Relaxed structures: AgCrTe2

One point defect at a time was put into AgCrTe2: Te-on-Cr antisite; Te vacancy (4-fold site); C interstitial. The perfect cell has 28 atoms. Its lattice was held, and the atoms relaxed.

A neutral Te-on-Cr antisite in AgCrTe2 (R3m), 28-atom cell, spin-polarized, relaxed in PBE:
{"group": "R3", "cell": {"a": 10.875, "c": 21.73}, "sites": [["Ag", "3a", 0, 0, 0.1437], ["Ag", "9b", 0.047, 0.8092, 0.807], ["Ag", "9b", 0.1496, 0.4429, 0.1462], ["Cr", "9b", 0.0483, 0.8126, 0.6677], ["Cr", "9b", 0.1435, 0.4334, 0.0003], ["Te", "3a", 0, 0, 0.2684], ["Te", "3a", 0, 0, 0.736], ["Te", "3a", 0, 0, 0.9816], ["Te", "9b", 0.046, 0.81, 0.4016], ["Te", "9b", 0.0543, 0.7821, 0.9291], ["Te", "9b", 0.1346, 0.4255, 0.7374], ["Te", "9b", 0.1441, 0.4284, 0.2701]]}

A neutral Te vacancy (4-fold site) in AgCrTe2 (R3m), 28-atom cell, spin-polarized, relaxed in PBE:
{"group": "R3", "cell": {"a": 10.875, "c": 21.73}, "sites": [["Ag", "3a", 0, 0, 0.8611], ["Ag", "9b", 0.027, 0.7945, 0.5234], ["Ag", "9b", 0.1409, 0.4264, 0.8562], ["Cr", "3a", 0, 0, 0.7133], ["Cr", "9b", 0.0443, 0.8076, 0.3797], ["Cr", "9b", 0.1297, 0.4109, 0.7155], ["Te", "3a", 0, 0, 0.4489], ["Te", "9b", 0.0456, 0.8087, 0.6483], ["Te", "9b", 0.0465, 0.817, 0.1095], ["Te", "9b", 0.1411, 0.4297, 0.9816], ["Te", "9b", 0.1541, 0.4303, 0.4533]]}

A neutral C interstitial in AgCrTe2 (R3m), 28-atom cell, spin-polarized, relaxed in PBE:
29
Lattice="-4.1103 4.7462 7.2434 -2.0552 -5.9328 7.2434 6.1655 1.1866 7.2434" pbc="T T T"
Ag -2.061 1.421 4.161
Te -0.102 -0.016 5.773
Te -2.158 3.49 6.196
Cr -0.063 -2.366 7.229
Cr 1.934 1.241 7.234
Cr -1.971 1.154 7.656
C -3.164 1.843 8.621
Te -0.099 -4.682 8.707
Te -2.086 -1.382 8.686
Te 1.869 -1.087 8.702
Te 3.922 2.527 8.665
Te 0.123 2.446 8.797
Ag -2.135 0.958 10.454
Ag -2.493 -1.912 11.333
Ag -0.229 -4.641 11.414
Ag 1.995 -0.928 11.457
Ag 0.155 2.445 11.525
Te -0.135 -2.262 13.031
Te 4.084 -2.312 12.972
Te -0.085 4.864 13.003
Te -2.121 1.188 13.135
Te 2.113 1.373 13.26
Cr 1.967 -1.115 14.467
Cr 3.911 -4.578 14.57
Cr -2.095 -1.124 14.636
Cr -0.132 2.526 14.588
Te -0.015 0.108 15.967
Te 1.291 4.068 16.368
Ag 0.195 -0.032 18.697
